Relaxed structures: MoSiC2

In MoSiC2, one Mo atom in 8 was replaced by Nb or In. All runs used one cell of 32 atoms, in which the atoms and the lattice relaxed.

Nb substituting for Mo in MoSiC2 (P-4m2), 1 in 8, relaxed in PBEsol (VASP):
{"group": "I-42m", "cell": {"a": 8.832, "c": 9.58}, "sites": [["C", "8i", 0.1218, 0.1218, 0.3584], ["C", "8i", 0.1318, 0.1318, 0.8678], ["C", "16j", 0.1244, 0.3747, 0.6357], ["Mo", "2b", 0, 0, 0.5], ["Mo", "4c", 0, 0.5, 0], ["Mo", "8i", 0.2422, 0.2422, 0.5005], ["Nb", "2a", 0, 0, 0], ["Si", "16j", 0.0013, 0.25, 0.7525]]}

Nb substituting for Mo in MoSiC2 (P-4m2), 1 in 8, relaxed in r2SCAN (VASP):
{"group": "I-42m", "cell": {"a": 8.851, "c": 9.633}, "sites": [["C", "8i", 0.1211, 0.1211, 0.3552], ["C", "8i", 0.1327, 0.1327, 0.8685], ["C", "16j", 0.1238, 0.3746, 0.6368], ["Mo", "2b", 0, 0, 0.5], ["Mo", "4c", 0, 0.5, 0], ["Mo", "8i", 0.2396, 0.2396, 0.5014], ["Nb", "2a", 0, 0, 0], ["Si", "16j", 0.0014, 0.2497, 0.7536]]}

In substituting for Mo in MoSiC2 (P-4m2), 1 in 8, relaxed in PBEsol (VASP):
{"group": "I-42m", "cell": {"a": 8.844, "c": 9.625}, "sites": [["C", "8i", 0.122, 0.122, 0.3583], ["C", "8i", 0.1395, 0.1395, 0.858], ["C", "16j", 0.1227, 0.3736, 0.1345], ["In", "2a", 0, 0, 0], ["Mo", "2b", 0, 0, 0.5], ["Mo", "4c", 0, 0.5, 0], ["Mo", "8i", 0.2434, 0.2434, 0.4984], ["Si", "16j", 0.0037, 0.2519, 0.7486]]}

In substituting for Mo in MoSiC2 (P-4m2), 1 in 8, relaxed in r2SCAN (VASP):
{"group": "I-42m", "cell": {"a": 8.876, "c": 9.658}, "sites": [["C", "8i", 0.1219, 0.1219, 0.357], ["C", "8i", 0.1393, 0.1393, 0.8576], ["C", "16j", 0.1228, 0.374, 0.1354], ["In", "2a", 0, 0, 0], ["Mo", "2b", 0, 0, 0.5], ["Mo", "4c", 0, 0.5, 0], ["Mo", "8i", 0.2432, 0.2432, 0.4982], ["Si", "16j", 0.0037, 0.2517, 0.7492]]}
